Relaxed structures: CaMg3O8

One point defect at a time was put into CaMg3O8: Mg vacancy; Ca-on-Mg antisite. The perfect cell has 24 atoms. Its lattice was held, and the atoms relaxed.

A neutral Mg vacancy in CaMg3O8 (R-3), 24-atom cell, spin-polarized, relaxed in LDA (Quantum ESPRESSO):
23
Lattice="-6.9143 0 0 3.4571 -5.9879 0 3.4571 -1.996 5.6883" pbc="T T T"
O -0.72 -5.972 0.024
O -2.197 -3.612 0.043
O -5.064 -2.331 0.177
O 3.441 -5.795 0.655
Mg 1.777 -4.883 1.399
Ca -3.071 -1.897 1.367
Mg -1.768 -5.034 1.492
O -0.017 -4.214 2.159
O 2.842 -3.633 2.607
O -1.179 -6.636 2.672
O 1.429 -6.284 2.883
O -1.438 -1.61 2.964
O 1.169 -1.377 3.04
O -2.836 -4.308 3.059
O -0.053 -4.043 3.595
Mg 1.687 -3.008 4.146
Mg -0.044 -6.019 4.256
Mg -1.823 -3.062 4.326
Ca 3.231 -6.081 4.37
O -3.52 -2.001 4.904
O 5.266 -5.665 5.446
O 2.1 -4.432 5.522
O 0.711 -1.999 5.67

A neutral Ca-on-Mg antisite in CaMg3O8 (R-3), 24-atom cell, relaxed in LDA (Quantum ESPRESSO):
24
Lattice="-6.9143 0 0 3.4571 -5.9879 0 3.4571 -1.996 5.6883" pbc="T T T"
O -2.302 -3.368 0.22
O -2.751 -0.223 0.155
O 3.439 -5.875 0.755
Mg -1.774 -4.959 1.406
Ca -3.751 -1.959 1.362
Mg 1.743 -5.012 1.49
Ca -0.24 -2.007 1.536
O -0.003 -4.183 2.12
O 2.762 -3.755 2.704
O -1.189 -6.357 2.788
O -2.028 -1.701 2.788
O -2.796 -4.227 2.97
O 1.35 -1.49 2.997
O 1.765 -6.288 3.081
O -0.005 -3.903 3.576
Mg 0.127 -5.953 4.28
Ca 3.693 -6 4.347
Mg -1.787 -3.002 4.257
Mg 1.781 -2.987 4.277
O -3.426 -1.959 4.966
O 2.26 -4.595 5.341
O 2.767 -7.81 5.562
O 5.51 -5.696 5.647
O -2.03 -4.376 5.682
